Relaxed structures: Cs2Au2Br3Cl3

In Cs2Au2Br3Cl3, every Au atom was replaced by Cu or Ag. Each began in the structure of Cs2Au2Br3Cl3, and the atoms and the lattice relaxed within its symmetry.

Cs2Cu2Br3Cl3 (Fmm2), held on the lattice of Cs2Au2Br3Cl3, relaxed in PBEsol (VASP):
{"group": "Fmm2", "cell": {"a": 10.707, "b": 10.922, "c": 10.673}, "sites": [["Br", "4a", 0, 0, 0.2236], ["Br", "8d", 0.2223, 0, 0.0055], ["Cl", "4a", 0, 0, 0.7954], ["Cl", "8c", 0, 0.1939, 0.4918], ["Cs", "8b", 0.25, 0.25, 0.2552], ["Cu", "4a", 0, 0, 0.0011], ["Cu", "4a", 0, 0, 0.4749]]}
